Relaxed structures: PtNi4

In PtNi4, a fraction x of the Pt atoms was replaced by Pd. Every composition used one cell of 10 atoms with 2 of these sites, and the atoms and the lattice relaxed.

PdPtNi8 (P4/m), spin-polarized, relaxed in PBEsol:
{"group": "P4/m", "cell": {"a": 5.641, "c": 3.57}, "sites": [["Ni", "4j", 0.1945, 0.4056, 0], ["Ni", "4k", 0.0969, 0.695, 0.5], ["Pd", "1a", 0, 0, 0], ["Pt", "1d", 0.5, 0.5, 0.5]]}

PdPtNi8 (P4/m), spin-polarized, relaxed in HSE06 (doubtful: it relaxed to a cell whose proportions differ from the given one's by over 8%):
{"group": "P4/m", "cell": {"a": 5.645, "c": 3.871}, "sites": [["Ni", "4j", 0.1989, 0.4038, 0], ["Ni", "4k", 0.0981, 0.7001, 0.5], ["Pd", "1a", 0, 0, 0], ["Pt", "1d", 0.5, 0.5, 0.5]]}

PdNi4 (I4/m), spin-polarized, relaxed in HSE06 (doubtful: it relaxed to a cell whose proportions differ from the given one's by over 8%):
{"group": "I4/m", "cell": {"a": 5.642, "c": 3.874}, "sites": [["Ni", "8h", 0.0968, 0.3007, 0.5], ["Pd", "2a", 0, 0, 0]]}
